Relaxed structures: KNbO3

In KNbO3, a fraction x of the Nb atoms was replaced by Ta. Every composition used one cell of 10 atoms with 2 of these sites, and the atoms and the lattice relaxed.

KNbO3 (P4mm), relaxed in PBEsol (our DFT code):
{"group": "P4mm", "cell": {"a": 3.97, "c": 4.067}, "sites": [["K", "1a", 0, 0, 0.0005], ["Nb", "1b", 0.5, 0.5, 0.4857], ["O", "1b", 0.5, 0.5, 0.0284], ["O", "2c", 0, 0.5, 0.5252]]}

KNbO3 (P4mm), relaxed in r2SCAN-L (VASP):
{"group": "P4mm", "cell": {"a": 3.986, "c": 4.092}, "sites": [["K", "1a", 0, 0, 0.0008], ["Nb", "1b", 0.5, 0.5, 0.485], ["O", "1b", 0.5, 0.5, 0.0297], ["O", "2c", 0, 0.5, 0.5247]]}

K2TaNbO6 (I4mm), relaxed in PBEsol (our DFT code):
{"group": "I4mm", "cell": {"a": 5.627, "c": 8.035}, "sites": [["K", "4b", 0, 0.5, 0.0027], ["Nb", "2a", 0, 0, 0.7474], ["O", "2a", 0, 0, 0.011], ["O", "2a", 0, 0, 0.5108], ["O", "8c", 0.25, 0.25, 0.7606], ["Ta", "2a", 0, 0, 0.2478]]}

K2TaNbO6 (I4mm), relaxed in WC (GPAW):
{"group": "I4mm", "cell": {"a": 5.625, "c": 8.042}, "sites": [["K", "4b", 0, 0.5, 0.0024], ["Nb", "2a", 0, 0, 0.7468], ["O", "2a", 0, 0, 0.0109], ["O", "2a", 0, 0, 0.5118], ["O", "8c", 0.2495, 0.2495, 0.7608], ["Ta", "2a", 0, 0, 0.2475]]}

K2TaNbO6 (I4mm), relaxed in r2SCAN-L (VASP):
{"group": "I4mm", "cell": {"a": 5.653, "c": 8.064}, "sites": [["K", "4b", 0, 0.5, 0.0032], ["Nb", "2a", 0, 0, 0.748], ["O", "2a", 0, 0, 0.0108], ["O", "2a", 0, 0, 0.5108], ["O", "8c", 0.2499, 0.2499, 0.7601], ["Ta", "2a", 0, 0, 0.2484]]}

KTaO3 (P4mm), relaxed in PBEsol (our DFT code):
{"group": "P4mm", "cell": {"a": 3.985, "c": 3.985}, "sites": [["K", "1a", 0, 0, 0.0122], ["O", "1b", 0.5, 0.5, 0.0139], ["O", "2c", 0, 0.5, 0.5139], ["Ta", "1b", 0.5, 0.5, 0.511]]}

KTaO3 (P4mm), relaxed in WC (GPAW):
{"group": "P4mm", "cell": {"a": 3.992, "c": 3.991}, "sites": [["K", "1a", 0, 0, 0.0122], ["O", "1b", 0.5, 0.5, 0.0138], ["O", "2c", 0, 0.5, 0.5138], ["Ta", "1b", 0.5, 0.5, 0.5112]]}

KTaO3 (P4mm), relaxed in r2SCAN-L (VASP):
{"group": "P4mm", "cell": {"a": 4.003, "c": 4.002}, "sites": [["K", "1a", 0, 0, 0.0125], ["O", "1b", 0.5, 0.5, 0.0137], ["O", "2c", 0, 0.5, 0.5138], ["Ta", "1b", 0.5, 0.5, 0.5112]]}

KTaO3 (P4mm), relaxed in LDA (SIESTA):
{"group": "P4mm", "cell": {"a": 3.946, "c": 3.945}, "sites": [["K", "1b", 0.5, 0.5, 0.0132], ["O", "1a", 0, 0, 0.0127], ["O", "2c", 0, 0.5, 0.5126], ["Ta", "1a", 0, 0, 0.5138]]}
